Relaxed structures: SnGeTe2

Films of SnGeTe2 with (010) faces were cut to different thicknesses. Each has the bulk's composition, and bare surfaces. Indices refer to the conventional cell of the ordered crystal (Cm). On the cubic axes of the simpler crystal in which Ge and Sn aren't told apart, (010) is of the type {110}. The in-plane lattice was held at the bulk's, and all atoms relaxed.

SnGeTe2 (Cm), relaxed in r2SCAN (VASP):
{"group": "Cm", "cell": {"a": 7.882, "b": 4.335, "c": 7.524, "beta": 108.73}, "sites": [["Ge", "2a", 0.0139, 0.5, 0.5011], ["Sn", "2a", 0.0001, 0, 0.001], ["Te", "2a", 0.2061, 0, 0.7238], ["Te", "2a", 0.2169, 0.5, 0.2532]]}

SnGeTe2 (Cm), relaxed in revPBE (SIESTA):
{"group": "Cm", "cell": {"a": 8.049, "b": 4.428, "c": 7.684, "beta": 108.85}, "sites": [["Ge", "2a", 0.0117, 0.5, 0.5002], ["Sn", "2a", 0.001, 0, 0.0005], ["Te", "2a", 0.2069, 0, 0.7247], ["Te", "2a", 0.2174, 0.5, 0.2536]]}

The (010) surface of SnGeTe2 (Cm), 6.4 Å film, relaxed in r2SCAN (VASP):
12
Lattice="7.5233 -0.0159 0 -2.5151 7.4695 0 0 0 17.2923" pbc="T T F"
Sn -1.082 3.682 6.546
Te 3.536 5.889 6.55
Te 1.245 2.197 6.559
Ge 1.473 7.331 6.782
Sn -0.026 0.204 8.646
Te 4.866 1.989 8.646
Ge 2.37 3.817 8.646
Te -0.049 5.683 8.646
Ge 1.473 7.331 10.51
Te 1.245 2.197 10.733
Sn -1.082 3.682 10.747
Te 3.536 5.889 10.743

The (010) surface of SnGeTe2 (Cm), 6.4 Å film, relaxed in revPBE (SIESTA):
12
Lattice="7.6849 -0.0249 0 -2.5778 7.6216 0 0 0 17.2923" pbc="T T F"
Te 1.269 2.235 6.499
Sn -1.108 3.743 6.503
Te 3.61 5.983 6.493
Ge 1.495 7.474 6.713
Sn -0.028 0.227 8.646
Te 4.954 2.03 8.646
Ge 2.433 3.929 8.646
Te -0.069 5.81 8.646
Ge 1.495 7.474 10.58
Te 1.269 2.235 10.793
Sn -1.108 3.743 10.79
Te 3.61 5.983 10.8

The (010) surface of SnGeTe2 (Cm), 8.6 Å film, relaxed in r2SCAN (VASP):
16
Lattice="7.5233 -0.0159 0 -2.5151 7.4695 0 0 0 19.4385" pbc="T T F"
Te 1.263 2.101 6.405
Te 3.539 5.764 6.454
Sn -1.129 3.801 6.579
Ge 1.375 7.435 6.775
Ge 2.563 3.742 8.204
Sn 0.051 0.089 8.342
Te 4.855 2.042 8.476
Te -0.009 5.797 8.557
Te 1.249 2.062 10.881
Te 3.598 5.776 10.963
Sn -1.207 3.824 11.096
Ge 3.82 0.008 11.234
Ge 2.633 3.7 12.663
Sn 0.129 0.066 12.859
Te 4.796 2.03 12.985
Te 0.005 5.835 13.034

The (010) surface of SnGeTe2 (Cm), 8.6 Å film, relaxed in revPBE (SIESTA):
16
Lattice="7.6849 -0.0249 0 -2.5778 7.6216 0 0 0 19.4385" pbc="T T F"
Te 1.291 2.138 6.281
Te 3.615 5.878 6.323
Sn -1.165 3.864 6.55
Ge 1.396 7.593 6.727
Ge 2.602 3.835 8.146
Sn 0.05 0.095 8.262
Te 4.961 2.067 8.496
Te -0.009 5.901 8.554
Te 1.28 2.091 10.885
Te 3.672 5.877 10.942
Sn -1.239 3.906 11.177
Ge 3.891 0.024 11.293
Ge 2.685 3.783 12.711
Sn 0.124 0.053 12.888
Te 4.904 2.067 13.115
Te 0.002 5.949 13.158

The (010) surface of SnGeTe2 (Cm), 10.7 Å film, relaxed in r2SCAN (VASP):
20
Lattice="7.5233 -0.0159 0 -2.5151 7.4695 0 0 0 21.5846" pbc="T T F"
Te 1.261 2.188 6.5
Te 3.531 5.818 6.533
Sn -1.093 3.757 6.562
Ge 1.412 7.36 6.742
Ge 2.517 3.813 8.414
Sn 0.02 0.172 8.54
Te 4.855 2.019 8.512
Te -0.004 5.785 8.612
Te 1.226 2.156 10.792
Sn -1.183 3.624 10.792
Te 3.58 5.825 10.792
Ge 1.392 7.233 10.792
Sn 0.02 0.172 13.045
Te -0.004 5.785 12.973
Te 4.855 2.019 13.073
Ge 2.517 3.813 13.171
Ge 1.412 7.36 14.842
Sn -1.093 3.757 15.023
Te 1.261 2.188 15.084
Te 3.531 5.818 15.052

The (010) surface of SnGeTe2 (Cm), 10.7 Å film, relaxed in PBEsol (VASP):
20
Lattice="7.4835 -0.0004 0 -2.4872 7.0935 0 0 0 21.5846" pbc="T T F"
Te 1.263 2.005 6.529
Te 3.537 5.475 6.53
Sn -1.109 3.589 6.606
Ge 1.398 7.062 6.743
Ge 2.462 3.672 8.489
Sn -0.012 0.146 8.552
Te 4.824 1.898 8.597
Te 0.049 5.495 8.637
Te 1.282 1.996 10.792
Sn -1.113 3.531 10.792
Te 3.565 5.452 10.792
Ge 1.453 7.05 10.792
Te 0.049 5.495 12.947
Sn -0.012 0.146 13.033
Te 4.824 1.898 12.987
Ge 2.462 3.672 13.095
Ge 1.398 7.062 14.842
Sn -1.109 3.589 14.978
Te 1.263 2.005 15.055
Te 3.537 5.475 15.055

The (010) surface of SnGeTe2 (Cm), 10.7 Å film, relaxed in revPBE (SIESTA):
20
Lattice="7.6849 -0.0249 0 -2.5778 7.6216 0 0 0 21.5846" pbc="T T F"
Te 1.279 2.227 6.387
Te 3.609 5.922 6.416
Sn -1.129 3.818 6.5
Ge 1.441 7.507 6.644
Ge 2.546 3.895 8.368
Sn 0.014 0.169 8.476
Te 4.942 2.037 8.493
Te -0.013 5.902 8.563
Te 1.263 2.201 10.792
Sn -1.192 3.702 10.792
Te 3.669 5.947 10.792
Ge 1.447 7.432 10.792
Te -0.013 5.902 13.021
Sn 0.014 0.169 13.109
Te 4.942 2.037 13.092
Ge 2.546 3.895 13.217
Ge 1.441 7.507 14.94
Sn -1.129 3.818 15.085
Te 1.279 2.227 15.197
Te 3.609 5.922 15.169

The (010) surface of SnGeTe2 (Cm), 12.9 Å film, relaxed in r2SCAN (VASP):
24
Lattice="7.5233 -0.0159 0 -2.5151 7.4695 0 0 0 23.7308" pbc="T T F"
Te 1.259 2.12 6.359
Te 3.54 5.788 6.4
Sn -1.121 3.805 6.515
Ge 1.387 7.441 6.71
Ge 2.55 3.763 8.182
Sn 0.039 0.102 8.301
Te 4.86 2.059 8.429
Te -0.002 5.814 8.501
Te 1.264 2.091 10.775
Te 3.571 5.735 10.831
Sn -1.189 3.767 10.958
Ge 1.345 7.407 11.104
Ge 2.603 3.672 12.626
Sn 0.069 0.032 12.773
Te 4.829 2 12.9
Te 0.006 5.825 12.956
Te 1.256 2.079 15.23
Te 3.603 5.794 15.301
Sn -1.218 3.837 15.43
Ge 3.808 0.029 15.549
Ge 2.645 3.706 17.021
Sn 0.137 0.07 17.215
Te 4.797 2.054 17.331
Te 0.002 5.855 17.371

The (010) surface of SnGeTe2 (Cm), 12.9 Å film, relaxed in PBEsol (VASP):
24
Lattice="7.4835 -0.0004 0 -2.4872 7.0935 0 0 0 23.7308" pbc="T T F"
Te 1.292 1.971 6.388
Te 3.547 5.464 6.405
Sn -1.156 3.618 6.653
Ge 3.834 0.03 6.815
Sn 0.011 0.116 8.342
Ge 2.497 3.643 8.271
Te 4.841 1.913 8.621
Te 0.061 5.479 8.649
Te 1.326 1.959 10.72
Te 3.585 5.419 10.736
Sn -1.177 3.611 11.02
Ge 3.823 0.035 11.089
Ge 2.58 3.582 12.642
Sn 0.067 0.064 12.711
Te 4.828 1.872 12.995
Te 0.082 5.505 13.011
Te 1.305 1.933 15.081
Te 3.597 5.46 15.11
Sn -1.232 3.663 15.389
Ge 3.741 0.097 15.46
Ge 2.591 3.577 16.916
Sn 0.087 0.072 17.077
Te 4.791 1.917 17.326
Te 0.048 5.518 17.342

The (010) surface of SnGeTe2 (Cm), 12.9 Å film, relaxed in revPBE (SIESTA):
24
Lattice="7.6849 -0.0249 0 -2.5778 7.6216 0 0 0 23.7308" pbc="T T F"
Te 1.279 2.153 6.189
Te 3.608 5.897 6.228
Sn -1.157 3.873 6.437
Ge 1.404 7.598 6.61
Ge 2.583 3.851 8.078
Sn 0.034 0.106 8.18
Te 4.962 2.085 8.394
Te -0.006 5.922 8.452
Te 1.295 2.127 10.729
Te 3.652 5.842 10.78
Sn -1.206 3.844 10.974
Ge 1.374 7.57 11.093
Ge 2.663 3.759 12.638
Sn 0.083 0.033 12.757
Te 4.941 2.031 12.951
Te 0.006 5.938 13.002
Te 1.283 2.111 15.279
Te 3.673 5.896 15.337
Sn -1.255 3.917 15.551
Ge 3.872 0.04 15.653
Ge 2.692 3.787 17.121
Sn 0.132 0.062 17.294
Te 4.897 2.086 17.503
Te -0.01 5.964 17.542
